Lu6ZnInC2 (P4/mmm)

This crystal was derived from Lu6ZnSnC2 (P4/mmm; itself made from Mn3SnC by substitution) by replacing Sn by In.

Structure relaxed by PBEsol in the program VASP. Relaxed separately: the machine-learned potential PET-MAD-S 1.6.

Computing times, on virtual CPUs of a shared server
Method | k-points | One run
PBEsol (VASP) | 7×7×3 | 4.3 min on 1 CPU
PET-MAD-S 1.6 | n/a | under 1 s on 1 CPU
One run is the wall time to compute the 10-atom cell from scratch, at fixed geometry with those k-points, plus any analysis of its bands, orbitals and charges, which differs between methods.

A machine-learned potential finds that this structure, once disturbed, distorts and gains at least 5 meV per atom. The density of states is a broadened average over interpolated bands, and can be 20% or more from the value at the Fermi level itself. The formation energy's elemental references include diamond-cubic C.

Formation energy (eV/atom): PBEsol gives −0.471, PET-MAD-S 1.6 gives −0.596
Volume per atom (Å³): PBEsol gives 20.81, PET-MAD-S 1.6 gives 20.86
Bulk modulus (GPa): PET-MAD-S 1.6 gives 94
Density of states at E_F (states/eV per atom): PBEsol gives 0.69

It has no band gap in PBEsol, and the states at the Fermi level are mainly Lu d and Lu p.

At 0 K, PET-MAD-S 1.6 finds no imaginary vibration in a supercell of 40 atoms.

The crystal is tetragonal (P4/mmm). Its primitive cell in fractional coordinates:
a, b, c = 4.699, 4.699, 9.424 Å; α, β, γ = 90°, 90°, 90°
C 0.5 0.5 0.2502
C 0.5 0.5 0.7498
Zn 0 0 0
In 0 0 0.5
Lu 0.5 0.5 0
Lu 0.5 0 0.2477
Lu 0 0.5 0.2477
Lu 0.5 0.5 0.5
Lu 0.5 0 0.7523
Lu 0 0.5 0.7523